Monoclinic W4S7Te from first principles

This crystal was derived from Mo4S7Te (Pm; itself made from MoS2 by substitution) by replacing Mo by W.

How was it computed?
The geometry is from PBE+D3(BJ) (VASP, 450 eV cutoff) under symmetry constraints. Single-point runs followed with the hybrid HSE06@PBE (GPAW).

Computing times, on virtual CPUs of a shared server
Method | k-points | One run
PBE+D3(BJ) (VASP) | 6×11×3 | not given
HSE06@PBE (GPAW) | 4×6×2 | 7.4 min on 8 CPUs
One run is the wall time to compute the 12-atom cell from scratch, at fixed geometry with those k-points, plus any analysis of its bands, orbitals and charges, which differs between methods.

Spin-orbit coupling is left out of the properties listed below, though the crystal holds Te and W. The formation energy's elemental references include the S8 molecule. In PBE+D3(BJ), the conduction edge lies off the points of symmetry and was only roughly located, which at times puts the electron mass 10% or more off.

What does the calculation predict?
Property | PBE+D3(BJ) | HSE06@PBE
Band gap (eV) | 0.74 | 1.16
Formation energy (eV/atom) | −0.819 | n/a
Volume per atom (Å³) | 18.32 | n/a
Harmonic-mean electron mass (m_e) | 0.584 | n/a
Harmonic-mean hole mass (m_e) | 0.74 | n/a

In PBE+D3(BJ) the gap is indirect; the valence edge is mainly W d and S p; the conduction edge is mainly W d. The tight-binding model GFN1-xTB disagrees on the harmonic-mean hole mass, giving 2.05 m_e.

Where are the atoms?
The crystal is monoclinic (Pm). Its primitive cell in POSCAR format:
W4S7Te
1.0
5.5122 0 -0.0054
0 3.1954 0
-0.0134 0 12.4808
S W Te
7 4 1
Direct
0.1665 0.5 0.6186
0.3314 0 0.3881
0.1697 0.5 0.8695
0.3323 0 0.1364
0.6674 0 0.6188
0.8341 0.5 0.3841
0.6666 0 0.8689
0.1707 0.5 0.2615
0.3336 0 0.7437
0.6611 0 0.2623
0.8343 0.5 0.7442
0.8321 0.5 0.104